Relaxed structures: Hf5Ta

In Hf5Ta, every Hf atom was replaced by V, Zr or Nb. Each began in the structure of Hf5Ta, and the atoms and the lattice relaxed within its symmetry.

Hf5Ta (P-62m), relaxed in r2SCAN-L (VASP):
{"group": "P-62m", "cell": {"a": 5.463, "c": 5.023}, "sites": [["Hf", "2c", "1/3", "2/3", 0], ["Hf", "3g", 0, 0.3219, 0.5], ["Ta", "1a", 0, 0, 0]]}

V5Ta (P-62m), unstable to distortion according to a learned potential, relaxed in r2SCAN-L (VASP):
{"group": "P-62m", "cell": {"a": 4.638, "c": 4.713}, "sites": [["Ta", "1a", 0, 0, 0], ["V", "2c", "1/3", "2/3", 0], ["V", "3g", 0, 0.354, 0.5]]}

Zr5Ta (P-62m), unstable to distortion according to a learned potential, relaxed in r2SCAN-L (VASP):
{"group": "P-62m", "cell": {"a": 5.515, "c": 5.122}, "sites": [["Ta", "1a", 0, 0, 0], ["Zr", "2c", "1/3", "2/3", 0], ["Zr", "3g", 0, 0.3183, 0.5]]}

Nb5Ta (P-62m), unstable to distortion according to a learned potential, relaxed in PBEsol (our DFT code):
{"group": "P-62m", "cell": {"a": 4.916, "c": 5.172}, "sites": [["Nb", "2c", "1/3", "2/3", 0], ["Nb", "3g", 0, 0.3309, 0.5], ["Ta", "1a", 0, 0, 0]]}

Nb5Ta (P-62m), unstable to distortion according to a learned potential, relaxed in r2SCAN-L (VASP):
{"group": "P-62m", "cell": {"a": 4.979, "c": 5.212}, "sites": [["Nb", "2c", "1/3", "2/3", 0], ["Nb", "3g", 0, 0.3306, 0.5], ["Ta", "1a", 0, 0, 0]]}

Nb5Ta (P-62m), held on the lattice of Hf5Ta, relaxed in r2SCAN (our DFT code):
{"group": "P-62m", "cell": {"a": 5.466, "c": 5.013}, "sites": [["Nb", "2c", "1/3", "2/3", 0], ["Nb", "3g", 0, 0.3207, 0.5], ["Ta", "1a", 0, 0, 0]]}

Nb5Ta (P-62m), held on the lattice of Hf5Ta, relaxed in PBEsol (our DFT code):
{"group": "P-62m", "cell": {"a": 5.399, "c": 4.977}, "sites": [["Nb", "2c", "1/3", "2/3", 0], ["Nb", "3g", 0, 0.3246, 0.5], ["Ta", "1a", 0, 0, 0]]}

Nb5Ta (P-62m), held on the lattice of Hf5Ta, relaxed in r2SCAN-L (VASP):
{"group": "P-62m", "cell": {"a": 5.463, "c": 5.023}, "sites": [["Nb", "2c", "1/3", "2/3", 0], ["Nb", "3g", 0, 0.3226, 0.5], ["Ta", "1a", 0, 0, 0]]}
